Relaxed structures: Hf3TiN4

The amount of W in Hf3TiN4 was varied, by putting it in place of one Hf atom (site 1 of 2) in cells of 32 and 16 atoms. In each cell the atoms and the lattice relaxed.

Hf3TiN4 (Cmmm), relaxed in PBE (VASP):
{"group": "Cmmm", "cell": {"a": 6.32, "b": 8.954, "c": 3.173}, "sites": [["Hf", "2c", 0, 0.5, 0.5], ["Hf", "4e", 0.25, 0.25, 0], ["N", "4g", 0.2469, 0, 0], ["N", "4j", 0, 0.2487, 0.5], ["Ti", "2d", 0, 0, 0.5]]}

W substituting for Hf (site 1 of 2) in Hf3TiN4 (Cmmm), 8.33% W, relaxed in PBE (VASP):
{"group": "C2/m", "cell": {"a": 12.584, "b": 6.334, "c": 10.883, "beta": 124.9}, "sites": [["Hf", "2b", 0, 0.5, 0], ["Hf", "2c", 0, 0, 0.5], ["Hf", "2d", 0, 0.5, 0.5], ["Hf", "4i", 0.2445, 0, 0.0017], ["Hf", "4i", 0.2492, 0.5, 0.4975], ["Hf", "8j", 0.0003, 0.2471, 0.247], ["N", "4i", 0.125, 0.5, 0.7503], ["N", "4i", 0.1268, 0.5, 0.2495], ["N", "4i", 0.1273, 0, 0.751], ["N", "4i", 0.1294, 0, 0.2507], ["N", "8j", 0.1255, 0.2503, 0.5009], ["N", "8j", 0.1277, 0.2549, 0.0033], ["Ti", "8j", 0.2491, 0.2483, 0.2481], ["W", "2a", 0, 0, 0]]}

W substituting for Hf (site 1 of 2) in Hf3TiN4 (Cmmm), 16.7% W, relaxed in PBE (VASP):
16
Lattice="-6.2784 -0.0187 0 3.126 -4.4428 3.1555 -3.126 4.4428 3.1555" pbc="T T T"
N -1.561 -0.013 0.013
Hf -3.151 0 1.596
N -6.274 2.179 1.585
N -3.118 2.228 1.617
Ti -0.065 -0.065 1.659
N -1.632 -4.419 3.168
Hf 1.556 -2.231 3.168
W -1.51 -2.127 3.168
N -4.747 -0.023 3.168
N -1.576 0.063 3.168
Hf -4.719 2.212 3.168
Hf -1.58 2.24 3.168
Ti -0.065 -0.065 4.678
Hf -3.151 0 4.74
N -3.118 2.228 4.72
N -6.274 2.179 4.751

W substituting for Hf (site 1 of 2) in Hf3TiN4 (Cmmm), 16.7% W, relaxed in r2SCAN (VASP):
16
Lattice="-6.2515 -0.0122 0 3.1171 -4.4283 3.1455 -3.1171 4.4283 3.1455" pbc="T T T"
N -1.567 -0.012 0.013
N -3.137 -2.24 1.587
Hf -3.139 0.006 1.591
N -6.254 2.188 1.584
N -3.096 2.213 1.629
Ti -0.073 -0.074 1.66
N -1.609 -4.41 3.158
Hf 1.539 -2.224 3.158
W -1.475 -2.109 3.158
N -4.719 -0.018 3.158
N -1.586 0.076 3.158
Hf -4.7 2.209 3.158
Hf -1.575 2.233 3.158
Ti -0.073 -0.074 4.656
Hf -3.139 0.006 4.726
N -3.096 2.213 4.688
